Relaxed structures: BaAu2O4

One point defect at a time was put into BaAu2O4: Ba vacancy; Au vacancy. The perfect cell has 28 atoms. Its lattice was held, and the atoms relaxed.

BaAu2O4 (I41/a), relaxed in LDA (Quantum ESPRESSO):
{"group": "I4_1/a", "origin": 2, "cell": {"a": 6.355, "c": 10.196}, "sites": [["Au", "8d", 0, 0, 0.5], ["Ba", "4a", 0, 0.25, 0.125], ["O", "16f", 0.1478, 0.0179, 0.3285]]}

A neutral Ba vacancy in BaAu2O4 (I41/a), 28-atom cell, spin-polarized, relaxed in LDA (Quantum ESPRESSO):
{"group": "P-4", "cell": {"a": 6.355, "c": 10.196}, "sites": [["Au", "4h", 0.0015, 0.7477, 0.8755], ["Au", "4h", 0.2513, 0.4979, 0.6252], ["Ba", "1c", 0.5, 0.5, 0], ["Ba", "2g", 0, 0.5, 0.2642], ["O", "4h", 0.1481, 0.2678, 0.0464], ["O", "4h", 0.1531, 0.7583, 0.708], ["O", "4h", 0.2388, 0.6435, 0.4558], ["O", "4h", 0.2668, 0.3492, 0.7962]]}

A neutral Au vacancy in BaAu2O4 (I41/a), 28-atom cell, spin-polarized, relaxed in LDA (Quantum ESPRESSO):
27
Lattice="0 6.355 0 6.355 0 0 0 0 -10.1958" pbc="T T T"
O 1.487 2.295 -9.682
O 4.903 4.158 -9.709
Au 3.177 1.589 -8.921
Au 3.177 4.766 -8.921
O 4.868 0.882 -8.161
O 1.452 5.375 -8.133
Ba 6.32 3.141 -7.594
O 2.221 1.656 -7.186
O 4.111 4.652 -7.172
Au 4.761 0.014 -6.38
Au 1.618 6.3 -6.372
O 5.312 1.687 -5.632
O 0.943 4.618 -5.559
Ba 3.148 3.106 -5.051
O 1.886 0.772 -4.666
O 4.68 5.398 -4.655
Au 0 4.766 -3.823
O 4.469 2.406 -2.981
O 1.675 4.135 -2.992
Ba 3.207 0.072 -2.596
O 5.412 4.915 -2.088
O 1.043 1.49 -2.015
Au 1.594 3.164 -1.267
Au 4.737 3.233 -1.275
O 4.134 1.521 -0.461
O 2.244 4.88 -0.475
Ba 0.035 0.036 -0.053
